Relaxed structures: In3PAs2

The P and As atoms of In3PAs2 were arranged in different patterns on the sites that they share. All patterns used one cell of 12 atoms with 6 of these sites, and the atoms and the lattice relaxed.

In3PAs2 (C2), C2 order with 50% unlike pairs, relaxed in r2SCAN (VASP):
{"group": "C2", "cell": {"a": 13.504, "b": 6.035, "c": 8.549, "beta": 108.43}, "sites": [["As", "4c", 0.0006, 0.6673, 0.7544], ["As", "4c", 0.1672, 0.1663, 0.5854], ["In", "2a", 0, 0.403, 0], ["In", "2b", 0, 0.4208, 0.5], ["In", "4c", 0.1668, 0.9235, 0.3279], ["In", "4c", 0.1706, 0.9149, 0.8404], ["P", "4c", 0.1667, 0.1661, 0.0812]]}

In3PAs2 (C2), C2 order with 50% unlike pairs, relaxed in LDA (VASP):
{"group": "C2", "cell": {"a": 13.341, "b": 5.963, "c": 8.45, "beta": 108.4}, "sites": [["As", "4c", 0.0005, 0.6673, 0.7544], ["As", "4c", 0.1672, 0.1661, 0.5855], ["In", "2a", 0, 0.4028, 0], ["In", "2b", 0, 0.4209, 0.5], ["In", "4c", 0.1668, 0.924, 0.3278], ["In", "4c", 0.1707, 0.9147, 0.8406], ["P", "4c", 0.1666, 0.166, 0.0811]]}

In3PAs2 (C2), C2 order with 50% unlike pairs, relaxed in PBE (SIESTA):
{"group": "C2", "cell": {"a": 13.711, "b": 6.127, "c": 8.681, "beta": 108.42}, "sites": [["As", "4c", 0.0006, 0.6673, 0.7544], ["As", "4c", 0.1673, 0.1663, 0.5855], ["In", "2a", 0, 0.4028, 0], ["In", "2b", 0, 0.4208, 0.5], ["In", "4c", 0.1669, 0.9239, 0.3278], ["In", "4c", 0.1707, 0.9147, 0.8407], ["P", "4c", 0.1666, 0.166, 0.0811]]}

In3PAs2 (C2), C2 order with 56% unlike pairs, relaxed in r2SCAN (VASP):
{"group": "C2", "cell": {"a": 13.509, "b": 6.035, "c": 8.548, "beta": 108.46}, "sites": [["As", "2a", 0, 0.3333, 0], ["As", "2b", 0, 0.3335, 0.5], ["As", "4c", 0.1666, 0.8324, 0.3315], ["In", "4c", 0.0032, 0.0777, 0.7525], ["In", "4c", 0.1676, 0.5897, 0.5884], ["In", "4c", 0.1697, 0.5811, 0.0806], ["P", "4c", 0.1674, 0.8323, 0.8358]]}

In3PAs2 (C2), C2 order with 56% unlike pairs, relaxed in PBE (SIESTA):
{"group": "C2", "cell": {"a": 13.722, "b": 6.125, "c": 8.681, "beta": 108.48}, "sites": [["As", "2a", 0, 0.3333, 0], ["As", "2b", 0, 0.3335, 0.5], ["As", "4c", 0.1666, 0.8324, 0.3315], ["In", "4c", 0.0032, 0.0775, 0.7526], ["In", "4c", 0.1677, 0.5899, 0.5887], ["In", "4c", 0.1698, 0.581, 0.0806], ["P", "4c", 0.1674, 0.8323, 0.8359]]}
